Relaxed structures: Y6IrO12

One point defect at a time was put into Y6IrO12: O vacancy (next to 4 Y); O interstitial. The perfect cell has 38 atoms. Its lattice was held, and the atoms relaxed.

Y6IrO12 (R-3), spin-polarized, relaxed in HSE06:
{"group": "R-3", "cell": {"a": 9.733, "c": 9.308}, "sites": [["Ir", "3a", 0, 0, 0], ["O", "18f", 0.0322, 0.2243, 0.4012], ["O", "18f", 0.0399, 0.1841, 0.8896], ["Y", "18f", 0.0422, 0.2542, 0.6441]]}

Y6IrO12 (R-3), spin-polarized, relaxed in r2SCAN+rVV10:
{"group": "R-3", "cell": {"a": 9.728, "c": 9.296}, "sites": [["Ir", "3a", 0, 0, 0], ["O", "18f", 0.0327, 0.224, 0.4009], ["O", "18f", 0.0424, 0.1865, 0.8891], ["Y", "18f", 0.043, 0.255, 0.6444]]}

A neutral O vacancy (next to 4 Y) in Y6IrO12 (R-3), 38-atom cell, spin-polarized, relaxed in HSE06:
37
Lattice="4.8666 2.8097 -6.2052 -4.8666 2.8097 -6.2052 0 5.6195 6.2052" pbc="T T T"
O 1.253 4.004 -8.669
O -2.019 5.48 -8.501
O 0.56 7.489 -8.515
O -0.774 3.722 -6.828
O 2.049 5.927 -6.824
Y 1.461 3.88 -6.411
Y -2.431 4.988 -6.293
Y 0.939 7.824 -6.31
O 3.677 4.049 -5.252
O -0.563 9.47 -5.299
O -3.31 3.127 -5.174
O 0.55 7.223 -4.156
O 1.073 4.398 -4.137
O -1.732 5.226 -4.056
Y -3.4 6.66 -3.266
Y 2.609 8.045 -3.298
Y 0.781 2.207 -3.218
Y 3.341 4.614 -3.166
Ir 0.008 5.615 -3.091
Y -2.628 3.211 -2.883
Y -0.805 9.096 -2.912
O -0.526 3.99 -2.088
O 1.771 5.956 -2.11
O -1.019 6.855 -2.072
O 0.473 1.594 -1.002
O -3.665 7.154 -1.007
O 3.252 8.058 -1.042
Ir 4.835 8.364 -0.042
Y -0.741 3.474 0.103
Y 2.203 6.109 0.204
Y -1.434 7.406 0.223
O 1.462 4.053 0.499
O -1.97 5.349 0.606
O 0.785 7.545 0.662
O -0.68 3.762 2.366
O 2.003 5.933 2.525
O -1.268 7.263 2.475

A neutral O vacancy (next to 4 Y) in Y6IrO12 (R-3), 38-atom cell, spin-polarized, relaxed in PBEsol:
37
Lattice="4.8493 2.7997 -6.1782 -4.8493 2.7997 -6.1782 0 5.5995 6.1782" pbc="T T T"
O 1.247 4.002 -8.645
O -2.003 5.451 -8.465
O 0.566 7.467 -8.485
O -0.755 3.716 -6.8
O 2.041 5.908 -6.797
Y 1.467 3.854 -6.391
Y -2.417 4.973 -6.267
Y 0.931 7.795 -6.289
O -0.564 9.425 -5.261
O 3.662 4.036 -5.23
O -3.247 3.13 -5.148
O 1.096 4.361 -4.13
O -1.716 5.216 -4.051
O 0.545 7.195 -4.133
Y -3.377 6.637 -3.257
Y 2.604 8.024 -3.274
Y 0.786 2.2 -3.212
Y 3.328 4.596 -3.148
Ir 0.008 5.596 -3.08
Y -2.619 3.197 -2.879
Y -0.811 9.064 -2.891
O -0.521 3.981 -2.078
O 1.753 5.923 -2.092
O -1.058 6.857 -2.06
O 0.47 1.602 -1.002
O -3.65 7.126 -1.003
O 3.187 8.004 -1.039
Ir 4.82 8.33 -0.037
Y -0.74 3.457 0.113
Y 2.198 6.093 0.201
Y -1.437 7.387 0.222
O 1.45 4.039 0.506
O -1.966 5.326 0.605
O 0.768 7.513 0.663
O -0.677 3.749 2.359
O 1.987 5.921 2.512
O -1.26 7.227 2.474

A neutral O vacancy (next to 4 Y) in Y6IrO12 (R-3), 38-atom cell, spin-polarized, relaxed in r2SCAN:
37
Lattice="4.8777 2.8162 -6.2162 -4.8777 2.8162 -6.2162 0 5.6323 6.2162" pbc="T T T"
O 1.255 4.02 -8.692
O -2.019 5.49 -8.517
O 0.565 7.509 -8.531
O -0.767 3.733 -6.84
O 2.052 5.939 -6.833
Y 1.468 3.884 -6.425
Y -2.428 5.003 -6.303
Y 0.937 7.837 -6.321
O 3.684 4.058 -5.262
O -0.564 9.489 -5.302
O -3.29 3.142 -5.181
O 0.544 7.249 -4.159
O 1.088 4.4 -4.149
O -1.738 5.235 -4.068
Y -3.4 6.678 -3.274
Y 2.617 8.065 -3.297
Y 0.786 2.211 -3.227
Y 3.349 4.624 -3.167
Ir 0.006 5.627 -3.096
Y -2.635 3.217 -2.894
Y -0.807 9.115 -2.918
O -0.526 3.992 -2.092
O 1.776 5.971 -2.112
O -1.048 6.88 -2.075
O 0.476 1.602 -1.006
O -3.672 7.174 -1.008
O 3.23 8.066 -1.043
Ir 4.847 8.381 -0.04
Y -0.742 3.481 0.106
Y 2.209 6.125 0.196
Y -1.441 7.425 0.223
O 1.462 4.064 0.501
O -1.977 5.36 0.604
O 0.78 7.557 0.662
O -0.679 3.773 2.372
O 2.004 5.95 2.531
O -1.268 7.273 2.485

A neutral O vacancy (next to 4 Y) in Y6IrO12 (R-3), 38-atom cell, spin-polarized, relaxed in r2SCAN+rVV10:
37
Lattice="4.864 2.8083 -6.1974 -4.864 2.8083 -6.1974 0 5.6165 6.1974" pbc="T T T"
O 1.252 4.011 -8.667
O -2.009 5.474 -8.491
O 0.562 7.487 -8.507
O -0.761 3.724 -6.819
O 2.044 5.923 -6.811
Y 1.466 3.871 -6.405
Y -2.418 4.992 -6.284
Y 0.927 7.812 -6.302
O -0.559 9.463 -5.282
O -3.281 3.136 -5.161
O 3.671 4.046 -5.246
O 1.09 4.388 -4.139
O -1.731 5.217 -4.059
O 0.534 7.232 -4.145
Y -3.387 6.659 -3.262
Y 2.61 8.043 -3.288
Y 0.784 2.205 -3.219
Y 3.338 4.613 -3.156
Ir 0.005 5.611 -3.086
Y -2.628 3.209 -2.885
Y -0.804 9.089 -2.911
O -0.522 3.978 -2.085
O 1.77 5.958 -2.104
O -1.056 6.86 -2.067
O 0.473 1.6 -1.004
O -3.658 7.155 -1.005
O 3.221 8.038 -1.042
Ir 4.835 8.359 -0.039
Y -0.739 3.471 0.107
Y 2.206 6.107 0.193
Y -1.441 7.403 0.219
O 1.459 4.054 0.499
O -1.973 5.342 0.602
O 0.775 7.533 0.658
O -0.675 3.764 2.367
O 1.996 5.935 2.523
O -1.264 7.25 2.478

A neutral O interstitial in Y6IrO12 (R-3), 38-atom cell, spin-polarized, relaxed in HSE06:
39
Lattice="4.8666 2.8097 -6.2052 -4.8666 2.8097 -6.2052 0 5.6195 6.2052" pbc="T T T"
O 1.209 4 -8.704
O -2.02 5.355 -8.672
O 0.789 7.53 -8.628
O 2.242 5.764 -6.984
O -0.857 3.625 -6.875
O -1.331 7.33 -6.871
Y 1.368 3.744 -6.429
Y -2.18 5.295 -6.427
O 0.934 5.829 -6.403
Y 0.677 7.984 -6.353
O -3.295 3.123 -5.181
O -0.548 9.689 -5.209
O 3.791 4.038 -5.145
O 1.113 4.38 -4.061
O -1.592 5.231 -4.144
O 0.417 7.223 -4.065
Y 0.8 2.151 -3.27
Y -3.395 6.632 -3.282
Y 2.562 8.066 -3.309
Ir -0.008 5.612 -3.091
Y -2.614 3.189 -3.009
Y 3.411 4.61 -2.885
Y -0.852 9.071 -2.897
O -0.508 4.058 -2.062
O 1.566 6.012 -2.064
O -1.169 6.779 -2.07
O -3.793 7.293 -1.053
O 0.507 1.611 -0.989
O 3.264 8.135 -1.037
Ir -0.026 0.05 -0.009
Y 2.211 5.982 0.24
Y -1.487 7.357 0.197
Y -0.753 3.488 0.261
O -2.1 5.288 0.628
O 1.286 3.982 0.665
O 0.717 7.487 0.652
O -0.77 3.744 2.486
O 1.989 5.902 2.485
O -1.269 7.218 2.465

A neutral O interstitial in Y6IrO12 (R-3), 38-atom cell, spin-polarized, relaxed in PBEsol:
39
Lattice="4.8493 2.7997 -6.1782 -4.8493 2.7997 -6.1782 0 5.5995 6.1782" pbc="T T T"
O 1.21 4.001 -8.664
O -2.006 5.328 -8.638
O 0.774 7.494 -8.588
O 2.215 5.774 -6.955
O -0.839 3.617 -6.842
O -1.324 7.29 -6.839
Y 1.379 3.725 -6.396
Y -2.185 5.265 -6.401
O 0.916 5.807 -6.331
Y 0.677 7.963 -6.328
O -3.259 3.139 -5.161
O -0.544 9.641 -5.176
O 3.742 4.041 -5.127
O 1.126 4.351 -4.057
O -1.609 5.205 -4.129
O 0.42 7.218 -4.059
Y 0.796 2.151 -3.259
Y -3.376 6.604 -3.27
Y 2.545 8.031 -3.297
Ir -0.009 5.59 -3.076
Y -2.593 3.184 -3
Y 3.391 4.596 -2.873
Y -0.846 9.03 -2.881
O -0.513 4.007 -2.052
O -1.181 6.772 -2.055
O 1.583 5.994 -2.05
O -3.753 7.261 -1.058
O 0.506 1.633 -0.993
O 3.233 8.087 -1.044
Ir -0.025 0.05 -0.012
Y 2.212 5.964 0.239
Y -1.486 7.332 0.197
Y -0.749 3.465 0.26
O -2.087 5.26 0.624
O 0.707 7.454 0.647
O 1.284 3.977 0.661
O -0.756 3.734 2.479
O 1.976 5.885 2.476
O -1.266 7.179 2.453

A neutral O interstitial in Y6IrO12 (R-3), 38-atom cell, spin-polarized, relaxed in r2SCAN:
39
Lattice="4.8777 2.8162 -6.2162 -4.8777 2.8162 -6.2162 0 5.6323 6.2162" pbc="T T T"
O 1.221 4.014 -8.71
O -2.015 5.366 -8.692
O 0.788 7.546 -8.651
O 2.208 5.814 -6.97
O -0.857 3.628 -6.885
O -1.332 7.352 -6.886
Y 1.385 3.75 -6.426
Y -2.179 5.306 -6.44
O 0.85 5.823 -6.445
Y 0.689 7.992 -6.368
O -3.292 3.148 -5.184
O 3.774 4.055 -5.163
O -0.538 9.703 -5.208
O -1.601 5.239 -4.156
O 1.132 4.387 -4.079
O 0.425 7.249 -4.081
Y 0.804 2.159 -3.273
Y -3.398 6.648 -3.292
Y 2.57 8.08 -3.31
Ir -0.007 5.626 -3.097
Y -2.617 3.196 -3.004
Y 3.417 4.623 -2.895
Y -0.847 9.089 -2.9
O -0.514 4.046 -2.064
O 1.58 6.03 -2.064
O -1.179 6.799 -2.071
O -3.781 7.305 -1.057
O 0.51 1.627 -0.996
O 3.263 8.133 -1.041
Ir -0.021 0.047 -0.008
Y 2.225 6.003 0.238
Y -1.494 7.375 0.202
Y -0.752 3.489 0.253
O -2.097 5.298 0.632
O 1.29 3.995 0.661
O 0.716 7.501 0.654
O -0.764 3.756 2.489
O 1.995 5.918 2.493
O -1.269 7.23 2.476

A neutral O interstitial in Y6IrO12 (R-3), 38-atom cell, spin-polarized, relaxed in r2SCAN+rVV10:
39
Lattice="4.864 2.8083 -6.1974 -4.864 2.8083 -6.1974 0 5.6165 6.1974" pbc="T T T"
O 1.224 4.005 -8.678
O -2.003 5.35 -8.668
O 0.785 7.525 -8.628
O -0.853 3.613 -6.865
O 2.175 5.818 -6.928
O -1.329 7.336 -6.868
Y 1.388 3.739 -6.398
Y -2.166 5.292 -6.421
O 0.797 5.795 -6.449
Y 0.694 7.962 -6.352
O -3.281 3.149 -5.164
O 3.751 4.042 -5.153
O -0.527 9.674 -5.186
O 1.137 4.379 -4.07
O -1.595 5.22 -4.146
O 0.425 7.231 -4.074
Y 0.802 2.155 -3.261
Y -3.386 6.629 -3.284
Y 2.565 8.055 -3.298
Ir -0.007 5.611 -3.088
Y -2.609 3.186 -2.987
Y 3.405 4.612 -2.891
Y -0.84 9.062 -2.891
O -0.512 4.03 -2.057
O 1.577 6.019 -2.057
O -1.178 6.777 -2.064
O -3.761 7.286 -1.054
O 0.507 1.625 -0.994
O 3.255 8.097 -1.037
Ir -0.018 0.045 -0.008
Y -0.749 3.477 0.246
Y 2.223 5.991 0.237
Y -1.493 7.355 0.205
O -2.086 5.283 0.632
O 1.288 3.986 0.656
O 0.712 7.479 0.655
O -0.757 3.746 2.48
O 1.991 5.903 2.487
O -1.265 7.207 2.474
